Relaxed structures: CdCrF6

One point defect at a time was put into CdCrF6: Cd-on-Cr antisite; Cr-on-Cd antisite; H interstitial. The perfect cell has 32 atoms. Its lattice was held, and the atoms relaxed.

A neutral Cd-on-Cr antisite in CdCrF6 (R-3), 32-atom cell, spin-polarized, relaxed in r2SCAN:
{"group": "R-3", "cell": {"a": 10.237, "c": 14.081}, "sites": [["Cd", "3a", 0, 0, 0], ["Cd", "3b", 0, 0, 0.5], ["Cd", "9e", 0, 0.5, 0], ["Cr", "9d", 0, 0.5, 0.5], ["F", "18f", 0.0027, 0.6473, 0.5696], ["F", "18f", 0.0106, 0.1754, 0.5904], ["F", "18f", 0.0242, 0.1911, 0.9116], ["F", "18f", 0.0284, 0.8417, 0.7619]]}

A neutral Cd-on-Cr antisite in CdCrF6 (R-3), 32-atom cell, spin-polarized, relaxed in PBEsol:
{"group": "R-3", "cell": {"a": 10.352, "c": 14.018}, "sites": [["Cd", "3a", 0, 0, 0], ["Cd", "3b", 0, 0, 0.5], ["Cd", "9e", 0, 0.5, 0], ["Cr", "9d", 0, 0.5, 0.5], ["F", "18f", 0.0025, 0.6464, 0.567], ["F", "18f", 0.005, 0.1749, 0.5905], ["F", "18f", 0.0283, 0.1913, 0.9122], ["F", "18f", 0.0331, 0.8433, 0.7595]]}

A neutral Cd-on-Cr antisite in CdCrF6 (R-3), 32-atom cell, spin-polarized, relaxed in r2SCAN+rVV10:
{"group": "R-3", "cell": {"a": 10.009, "c": 14.052}, "sites": [["Cd", "3a", 0, 0, 0], ["Cd", "3b", 0, 0, 0.5], ["Cd", "9e", 0, 0.5, 0], ["Cr", "9d", 0, 0.5, 0.5], ["F", "18f", 0.0082, 0.6531, 0.5698], ["F", "18f", 0.0184, 0.1807, 0.5912], ["F", "18f", 0.0188, 0.192, 0.9121], ["F", "18f", 0.0274, 0.8474, 0.7628]]}

A neutral Cr-on-Cd antisite in CdCrF6 (R-3), 32-atom cell, spin-polarized, relaxed in r2SCAN:
{"group": "R-3", "cell": {"a": 10.237, "c": 14.081}, "sites": [["Cd", "9e", 0, 0.5, 0], ["Cr", "3a", 0, 0, 0], ["Cr", "3b", 0, 0, 0.5], ["Cr", "9d", 0, 0.5, 0.5], ["F", "18f", 0.0011, 0.1451, 0.576], ["F", "18f", 0.0017, 0.315, 0.7724], ["F", "18f", 0.027, 0.8312, 0.7524], ["F", "18f", 0.0404, 0.1714, 0.9206]]}

A neutral Cr-on-Cd antisite in CdCrF6 (R-3), 32-atom cell, spin-polarized, relaxed in PBEsol:
{"group": "R-3", "cell": {"a": 10.352, "c": 14.018}, "sites": [["Cd", "9e", 0, 0.5, 0], ["Cr", "3a", 0, 0, 0], ["Cr", "3b", 0, 0, 0.5], ["Cr", "9d", 0, 0.5, 0.5], ["F", "18f", 0.0004, 0.3098, 0.7736], ["F", "18f", 0.0037, 0.8585, 0.4238], ["F", "18f", 0.0281, 0.8268, 0.7508], ["F", "18f", 0.0453, 0.1696, 0.9206]]}

A neutral Cr-on-Cd antisite in CdCrF6 (R-3), 32-atom cell, spin-polarized, relaxed in r2SCAN+rVV10:
{"group": "R-3", "cell": {"a": 10.009, "c": 14.052}, "sites": [["Cd", "9e", 0, 0.5, 0], ["Cr", "3a", 0, 0, 0], ["Cr", "3b", 0, 0, 0.5], ["Cr", "9d", 0, 0.5, 0.5], ["F", "18f", 0.0033, 0.3242, 0.7709], ["F", "18f", 0.0088, 0.1518, 0.5763], ["F", "18f", 0.0266, 0.839, 0.7534], ["F", "18f", 0.0315, 0.1719, 0.9207]]}

A neutral H interstitial in CdCrF6 (R-3), 32-atom cell, spin-polarized, relaxed in r2SCAN:
{"group": "P-1", "cell": {"a": 7.547, "b": 7.547, "c": 7.547, "alpha": 85.41, "beta": 85.41, "gamma": 85.41}, "sites": [["Cd", "2i", 0.2472, 0.9929, 0.2517], ["Cd", "2i", 0.283, 0.5003, 0.7313], ["Cr", "2i", 0.2348, 0.4924, 0.248], ["Cr", "2i", 0.2527, 0.0078, 0.7486], ["F", "2i", 0.0114, 0.4261, 0.3219], ["F", "2i", 0.0327, 0.9347, 0.8197], ["F", "2i", 0.1353, 0.555, 0.0112], ["F", "2i", 0.1721, 0.718, 0.3172], ["F", "2i", 0.1775, 0.0728, 0.5281], ["F", "2i", 0.1861, 0.2345, 0.8192], ["F", "2i", 0.3006, 0.272, 0.1689], ["F", "2i", 0.3247, 0.9353, 0.9691], ["F", "2i", 0.3251, 0.7828, 0.6745], ["F", "2i", 0.3335, 0.4231, 0.46], ["F", "2i", 0.4527, 0.5698, 0.1599], ["F", "2i", 0.4732, 0.0828, 0.6802], ["H", "1c", 0, 0.5, 0]]}

A neutral H interstitial in CdCrF6 (R-3), 32-atom cell, spin-polarized, relaxed in PBEsol:
{"group": "P-1", "cell": {"a": 7.586, "b": 7.586, "c": 7.586, "alpha": 86.04, "beta": 86.04, "gamma": 86.04}, "sites": [["Cd", "2i", 0.2467, 0.9929, 0.2511], ["Cd", "2i", 0.28, 0.4989, 0.732], ["Cr", "2i", 0.2356, 0.4919, 0.2483], ["Cr", "2i", 0.2534, 0.0054, 0.7488], ["F", "2i", 0.013, 0.4299, 0.3195], ["F", "2i", 0.0308, 0.9377, 0.8155], ["F", "2i", 0.1376, 0.5517, 0.012], ["F", "2i", 0.1768, 0.7161, 0.3142], ["F", "2i", 0.1832, 0.0675, 0.5267], ["F", "2i", 0.1911, 0.2331, 0.8144], ["F", "2i", 0.2959, 0.2729, 0.1712], ["F", "2i", 0.3208, 0.7792, 0.6804], ["F", "2i", 0.3211, 0.9376, 0.9709], ["F", "2i", 0.3298, 0.4257, 0.4605], ["F", "2i", 0.4539, 0.5635, 0.1638], ["F", "2i", 0.476, 0.0759, 0.684], ["H", "1c", 0, 0.5, 0]]}

A neutral H interstitial in CdCrF6 (R-3), 32-atom cell, spin-polarized, relaxed in r2SCAN+rVV10:
{"group": "P-1", "cell": {"a": 7.439, "b": 7.439, "c": 7.439, "alpha": 84.56, "beta": 84.56, "gamma": 84.56}, "sites": [["Cd", "2i", 0.0071, 0.7471, 0.7487], ["Cd", "2i", 0.499, 0.272, 0.7138], ["Cr", "2i", 0.0106, 0.7481, 0.2489], ["Cr", "2i", 0.4934, 0.2458, 0.2361], ["F", "2i", 0.0692, 0.0326, 0.6698], ["F", "2i", 0.0705, 0.1741, 0.9706], ["F", "2i", 0.0822, 0.5275, 0.167], ["F", "2i", 0.0934, 0.6729, 0.4698], ["F", "2i", 0.2121, 0.3342, 0.6728], ["F", "2i", 0.2359, 0.8254, 0.1774], ["F", "2i", 0.2737, 0.1599, 0.3102], ["F", "2i", 0.2823, 0.6752, 0.833], ["F", "2i", 0.4174, 0.4565, 0.3428], ["F", "2i", 0.42, 0.8466, 0.5467], ["F", "2i", 0.4202, 0.3245, 0.012], ["F", "2i", 0.438, 0.991, 0.8665], ["H", "1d", 0.5, 0, 0]]}
